Relaxed structures: YB6

In YB6, one Y atom in 8 was replaced by Ti, Gd or Dy. All runs used one cell of 56 atoms, in which the atoms and the lattice relaxed.

Ti substituting for Y in YB6 (Pm-3m), 1 in 8, relaxed in PBEsol:
{"group": "P4mm", "cell": {"a": 8.139, "c": 8.189}, "sites": [["B", "4d", 0.239, 0.239, 0.0978], ["B", "4d", 0.2397, 0.2397, 0.8981], ["B", "4d", 0.2602, 0.2602, 0.5988], ["B", "4d", 0.2606, 0.2606, 0.4001], ["B", "8g", 0.099, 0.2487, 0.2616], ["B", "8g", 0.1001, 0.2503, 0.7393], ["B", "8g", 0.2491, 0.4001, 0.238], ["B", "8g", 0.2504, 0.4003, 0.7574], ["Ti", "1a", 0, 0, 0.1309], ["Y", "1a", 0, 0, 0.5114], ["Y", "1b", 0.5, 0.5, 0.0042], ["Y", "1b", 0.5, 0.5, 0.4564], ["Y", "2c", 0, 0.5, 0.4839], ["Y", "2c", 0, 0.5, 0.9898]]}

Ti substituting for Y in YB6 (Pm-3m), 1 in 8, relaxed in HSE06:
{"group": "P4mm", "cell": {"a": 8.158, "c": 8.194}, "sites": [["B", "4d", 0.2417, 0.2417, 0.8975], ["B", "4d", 0.242, 0.242, 0.0976], ["B", "4d", 0.258, 0.258, 0.5991], ["B", "4d", 0.2587, 0.2587, 0.4], ["B", "8g", 0.0992, 0.2492, 0.2588], ["B", "8g", 0.1003, 0.2499, 0.741], ["B", "8g", 0.2494, 0.4, 0.2402], ["B", "8g", 0.2505, 0.4, 0.7553], ["Ti", "1a", 0, 0, 0.1258], ["Y", "1a", 0, 0, 0.4994], ["Y", "1b", 0.5, 0.5, 0.0088], ["Y", "1b", 0.5, 0.5, 0.4646], ["Y", "2c", 0, 0.5, 0.0002], ["Y", "2c", 0, 0.5, 0.4809]]}

Gd substituting for Y in YB6 (Pm-3m), 1 in 8, spin-polarized, relaxed in PBEsol:
{"group": "Pm-3m", "cell": {"a": 8.153}, "sites": [["B", "24m", 0.0995, 0.2501, 0.2501], ["B", "24m", 0.2502, 0.2502, 0.4007], ["Gd", "1a", 0, 0, 0], ["Y", "1b", 0.5, 0.5, 0.5], ["Y", "3c", 0, 0.5, 0.5], ["Y", "3d", 0, 0, 0.5]]}

Gd substituting for Y in YB6 (Pm-3m), 1 in 8, spin-polarized, relaxed in HSE06:
{"group": "Pm-3m", "cell": {"a": 8.165}, "sites": [["B", "24m", 0.0997, 0.2501, 0.2501], ["B", "24m", 0.2501, 0.2501, 0.4004], ["Gd", "1a", 0, 0, 0], ["Y", "1b", 0.5, 0.5, 0.5], ["Y", "3c", 0, 0.5, 0.5], ["Y", "3d", 0, 0, 0.5]]}

Dy substituting for Y in YB6 (Pm-3m), 1 in 8, spin-polarized, relaxed in PBEsol:
{"group": "Pm-3m", "cell": {"a": 8.155}, "sites": [["B", "24m", 0.0996, 0.2501, 0.2501], ["B", "24m", 0.2502, 0.2502, 0.4006], ["Dy", "1a", 0, 0, 0], ["Y", "1b", 0.5, 0.5, 0.5], ["Y", "3c", 0, 0.5, 0.5], ["Y", "3d", 0, 0, 0.5]]}

Dy substituting for Y in YB6 (Pm-3m), 1 in 8, spin-polarized, relaxed in HSE06:
{"group": "Pm-3m", "cell": {"a": 8.173}, "sites": [["B", "24m", 0.0999, 0.2503, 0.2503], ["B", "24m", 0.2504, 0.2504, 0.4005], ["Dy", "1a", 0, 0, 0], ["Y", "1b", 0.5, 0.5, 0.5], ["Y", "3c", 0, 0.5, 0.5], ["Y", "3d", 0, 0, 0.5]]}
